Computed properties of Na2Nb2Se3O (P3m1)

This crystal was built from Na2Nb2Se3S (P3m1) by replacing S by O.

We optimised the atoms and lattice with plane-wave PBEsol in VASP, keeping the symmetry. For comparison we relaxed it with the hybrid HSE06 (VASP) and the machine-learned potential MACE-MPA-0.

Computing times, on virtual CPUs of a shared Intel Xeon server
Method | k-points | One run
PBEsol (VASP) | 8×8×2 | not given
HSE06 (VASP) | 5×5×1 | not given
MACE-MPA-0 | n/a | under 1 s on 1 CPU
PBEsol+DMFT (w2dynamics) | 12×12×2 | 17 min on 8 CPUs
One run is the wall time to compute the 8-atom cell from scratch, at fixed geometry with those k-points, plus any analysis of its bands, orbitals and charges, which differs between methods. Semilocal runs correct the energies, forces and stresses of HSE06 (VASP) for a coarse k-mesh, and a single run's time leaves them out. DMFT's k-points and times are for primitive cells, which can have fewer atoms, and one run covers its bands and all the iterations of its loop.

A machine-learned potential finds that this structure, once disturbed, distorts and gains at least 22 meV per atom. The HSE06 k-mesh is coarse, which can put its gap about 0.05 eV off.

The crystal is trigonal (P3m1). Its primitive cell in extended XYZ format, in Å:
8
Lattice="3.3424 0 0 -1.6712 2.8946 0 0 0 14.4657" pbc="T T T"
Na 0 0 0.249
Na 0 0 7.013
O 1.671 0.965 1.925
Se 0 1.93 9.146
Se 0 1.93 12.539
Se 1.671 0.965 4.829
Nb 0 0 3.145
Nb 0 0 10.843

Property | Method and value
Band gap (eV) | PBEsol gives 0.49, HSE06 gives 1.05
Formation energy (eV/atom) | PBEsol gives −1.220, HSE06 gives −1.295, MACE-MPA-0 gives −1.123
Volume per atom (Å³) | PBEsol gives 17.49, HSE06 gives 17.60, MACE-MPA-0 gives 18.54
Bulk modulus (GPa) | PBEsol gives 79, MACE-MPA-0 gives 73
Harmonic-mean electron mass (m_e) | PBEsol gives 0.605, HSE06 gives 0.602
Harmonic-mean hole mass (m_e) | HSE06 gives 0.60
Shear modulus (GPa) | PBEsol gives 26, MACE-MPA-0 gives 34
Highest TO phonon at Γ (cm⁻¹) | PBEsol gives 475, MACE-MPA-0 gives 382

In PBEsol the gap is indirect; the valence edge is mainly Nb d; the conduction edge is mainly Nb d. Dynamical mean-field theory (PBEsol+DMFT in w2dynamics; U = 3.1 eV and J = 0.48 eV on Nb d; a static U of 8 eV on O p and 3 eV on Se p) describes the paramagnet at 600 K. Such results depend on U and J, and a gap is typically 0.6 eV off. The paramagnet is an insulator, whose states are 81% Nb d just below the gap and 66% just above. It has a gap of about 0.6 eV and no large unscreened d moment.

At 0 K, PBEsol finds no imaginary vibration at the zone centre.